Relaxed structures: SrCaMgP2

In SrCaMgP2, a fraction x of the P atoms was replaced by As. Every composition used one cell of 10 atoms with 4 of these sites, and the atoms and the lattice relaxed.

SrCaMgP2 (Cmc21), relaxed in LDA (VASP):
{"group": "Cmc2_1", "cell": {"a": 4.21, "b": 16.341, "c": 6.812}, "sites": [["Ca", "4a", 0, 0.0295, 0.8202], ["Mg", "4a", 0, 0.404, 0.6574], ["P", "4a", 0, 0.1697, 0.0606], ["P", "4a", 0, 0.4428, 0.0294], ["Sr", "4a", 0, 0.1996, 0.5088]]}

SrCaMgP2 (Cmc21), relaxed in mBEEF (VASP):
{"group": "Cmc2_1", "cell": {"a": 4.27, "b": 16.546, "c": 7.14}, "sites": [["Ca", "4a", 0, 0.0318, 0.6799], ["Mg", "4a", 0, 0.4064, 0.8376], ["P", "4a", 0, 0.167, 0.4273], ["P", "4a", 0, 0.4432, 0.4752], ["Sr", "4a", 0, 0.2017, 0.0035]]}

SrCaMgP2 (Cmc21), relaxed in HISS (our DFT code):
{"group": "Cmc2_1", "cell": {"a": 4.255, "b": 16.534, "c": 7.058}, "sites": [["Ca", "4a", 0, 0.0316, 0.6797], ["Mg", "4a", 0, 0.4055, 0.8388], ["P", "4a", 0, 0.1679, 0.4314], ["P", "4a", 0, 0.4432, 0.4739], ["Sr", "4a", 0, 0.2011, 0.9997]]}

SrCaMgP2 (Cmc21), relaxed in optB88-vdW (SIESTA):
{"group": "Cmc2_1", "cell": {"a": 4.29, "b": 16.735, "c": 6.916}, "sites": [["Ca", "4a", 0, 0.0287, 0.6796], ["Mg", "4a", 0, 0.4037, 0.8438], ["P", "4a", 0, 0.1695, 0.4423], ["P", "4a", 0, 0.4425, 0.4704], ["Sr", "4a", 0, 0.1992, 0.9874]]}

Sr2Ca2Mg2AsP3 (Cm), relaxed in PBEsol (our DFT code):
{"group": "Cm", "cell": {"a": 16.662, "b": 4.276, "c": 6.882, "beta": 90.16}, "sites": [["As", "2a", 0.3285, 0.5, 0.0533], ["Ca", "2a", 0.0293, 0, 0.3212], ["Ca", "2a", 0.4731, 0.5, 0.818], ["Mg", "2a", 0.0967, 0.5, 0.6566], ["Mg", "2a", 0.4055, 0, 0.1581], ["P", "2a", 0.057, 0.5, 0.0292], ["P", "2a", 0.169, 0, 0.5616], ["P", "2a", 0.4439, 0, 0.5286], ["Sr", "2a", 0.1965, 0, 0.0108], ["Sr", "2a", 0.3005, 0.5, 0.5157]]}

Sr2Ca2Mg2AsP3 (Cm), relaxed in HISS (our DFT code):
{"group": "Cm", "cell": {"a": 16.732, "b": 4.291, "c": 7.017, "beta": 90.12}, "sites": [["As", "2a", 0.3301, 0.5, 0.06], ["Ca", "2a", 0.0307, 0, 0.3205], ["Ca", "2a", 0.4719, 0.5, 0.8172], ["Mg", "2a", 0.0954, 0.5, 0.6589], ["Mg", "2a", 0.4067, 0, 0.1606], ["P", "2a", 0.0566, 0.5, 0.0261], ["P", "2a", 0.1672, 0, 0.5675], ["P", "2a", 0.4444, 0, 0.5255], ["Sr", "2a", 0.1975, 0, 0.0053], ["Sr", "2a", 0.2996, 0.5, 0.5114]]}

SrCaMgAsP (Cmc21), relaxed in mBEEF (VASP):
{"group": "Cmc2_1", "cell": {"a": 4.345, "b": 16.912, "c": 7.068}, "sites": [["As", "4a", 0, 0.1684, 0.437], ["Ca", "4a", 0, 0.0278, 0.6823], ["Mg", "4a", 0, 0.407, 0.8398], ["P", "4a", 0, 0.4444, 0.4758], ["Sr", "4a", 0, 0.1978, 0.9886]]}

SrCaMgAsP (Cmc21), relaxed in HISS (our DFT code):
{"group": "Cmc2_1", "cell": {"a": 4.326, "b": 16.919, "c": 6.979}, "sites": [["As", "4a", 0, 0.1693, 0.4415], ["Ca", "4a", 0, 0.0273, 0.6827], ["Mg", "4a", 0, 0.4058, 0.8416], ["P", "4a", 0, 0.4445, 0.4745], ["Sr", "4a", 0, 0.1971, 0.9832]]}

SrCaMgAsP (Cmc21), relaxed in HSE06 (our DFT code):
{"group": "Cmc2_1", "cell": {"a": 4.335, "b": 16.955, "c": 6.971}, "sites": [["As", "4a", 0, 0.1696, 0.4431], ["Ca", "4a", 0, 0.0269, 0.6822], ["Mg", "4a", 0, 0.4056, 0.842], ["P", "4a", 0, 0.4444, 0.4737], ["Sr", "4a", 0, 0.1968, 0.9825]]}

SrCaMgAsP (Cmc21), relaxed in optB88-vdW (SIESTA):
{"group": "Cmc2_1", "cell": {"a": 4.351, "b": 17.065, "c": 6.879}, "sites": [["As", "4a", 0, 0.171, 0.4515], ["Ca", "4a", 0, 0.0254, 0.6815], ["Mg", "4a", 0, 0.4043, 0.8457], ["P", "4a", 0, 0.4436, 0.4709], ["Sr", "4a", 0, 0.1956, 0.9739]]}

Sr2Ca2Mg2As3P (Cm), relaxed in PBEsol (our DFT code):
{"group": "Cm", "cell": {"a": 16.879, "b": 4.337, "c": 6.928, "beta": 90.13}, "sites": [["As", "2a", 0.0581, 0.5, 0.0316], ["As", "2a", 0.1712, 0, 0.5524], ["As", "2a", 0.3295, 0.5, 0.0557], ["Ca", "2a", 0.0257, 0, 0.3221], ["Ca", "2a", 0.4721, 0.5, 0.8178], ["Mg", "2a", 0.0955, 0.5, 0.6511], ["Mg", "2a", 0.4035, 0, 0.1606], ["P", "2a", 0.4435, 0, 0.5296], ["Sr", "2a", 0.1981, 0, 0.0158], ["Sr", "2a", 0.3028, 0.5, 0.5163]]}

Sr2Ca2Mg2As3P (Cm), relaxed in HISS (our DFT code):
{"group": "Cm", "cell": {"a": 16.957, "b": 4.352, "c": 7.073, "beta": 90.15}, "sites": [["As", "2a", 0.0575, 0.5, 0.0281], ["As", "2a", 0.1695, 0, 0.5595], ["As", "2a", 0.3312, 0.5, 0.0625], ["Ca", "2a", 0.0273, 0, 0.3211], ["Ca", "2a", 0.4706, 0.5, 0.8169], ["Mg", "2a", 0.0942, 0.5, 0.654], ["Mg", "2a", 0.4048, 0, 0.1633], ["P", "2a", 0.444, 0, 0.5262], ["Sr", "2a", 0.199, 0, 0.0107], ["Sr", "2a", 0.3017, 0.5, 0.5107]]}

Sr2Ca2Mg2As3P (Cm), relaxed in HSE06 (our DFT code):
{"group": "Cm", "cell": {"a": 16.996, "b": 4.362, "c": 7.06, "beta": 90.15}, "sites": [["As", "2a", 0.0577, 0.5, 0.029], ["As", "2a", 0.1698, 0, 0.5576], ["As", "2a", 0.3309, 0.5, 0.0607], ["Ca", "2a", 0.0268, 0, 0.3216], ["Ca", "2a", 0.471, 0.5, 0.8173], ["Mg", "2a", 0.0945, 0.5, 0.6534], ["Mg", "2a", 0.4046, 0, 0.1628], ["P", "2a", 0.4439, 0, 0.5271], ["Sr", "2a", 0.1988, 0, 0.0117], ["Sr", "2a", 0.302, 0.5, 0.5118]]}

SrCaMgAs2 (Cmc21), relaxed in PBEsol (our DFT code):
{"group": "Cmc2_1", "cell": {"a": 4.364, "b": 16.916, "c": 7.012}, "sites": [["As", "4a", 0, 0.1707, 0.4438], ["As", "4a", 0, 0.4413, 0.4674], ["Ca", "4a", 0, 0.0278, 0.6784], ["Mg", "4a", 0, 0.4035, 0.844], ["Sr", "4a", 0, 0.1992, 0.9898]]}

SrCaMgAs2 (Cmc21), relaxed in mBEEF (VASP):
{"group": "Cmc2_1", "cell": {"a": 4.393, "b": 17.0, "c": 7.238}, "sites": [["As", "4a", 0, 0.1683, 0.4328], ["As", "4a", 0, 0.442, 0.4721], ["Ca", "4a", 0, 0.0301, 0.6807], ["Mg", "4a", 0, 0.4056, 0.8392], ["Sr", "4a", 0, 0.201, 0.9987]]}

SrCaMgAs2 (Cmc21), relaxed in HISS (our DFT code):
{"group": "Cmc2_1", "cell": {"a": 4.376, "b": 16.987, "c": 7.178}, "sites": [["As", "4a", 0, 0.169, 0.0637], ["As", "4a", 0, 0.4419, 0.0289], ["Ca", "4a", 0, 0.0297, 0.8208], ["Mg", "4a", 0, 0.4048, 0.6592], ["Sr", "4a", 0, 0.2003, 0.5039]]}

SrCaMgAs2 (Cmc21), relaxed in HSE06 (our DFT code):
{"group": "Cmc2_1", "cell": {"a": 4.387, "b": 17.027, "c": 7.16}, "sites": [["As", "4a", 0, 0.1693, 0.4382], ["As", "4a", 0, 0.4417, 0.4701], ["Ca", "4a", 0, 0.0291, 0.6788], ["Mg", "4a", 0, 0.4046, 0.8414], ["Sr", "4a", 0, 0.2001, 0.9949]]}

SrCaMgAs2 (Cmc21), relaxed in optB88-vdW (SIESTA):
{"group": "Cmc2_1", "cell": {"a": 4.407, "b": 17.169, "c": 7.018}, "sites": [["As", "4a", 0, 0.1707, 0.4488], ["As", "4a", 0, 0.441, 0.467], ["Ca", "4a", 0, 0.0268, 0.6785], ["Mg", "4a", 0, 0.403, 0.8462], ["Sr", "4a", 0, 0.1985, 0.9829]]}
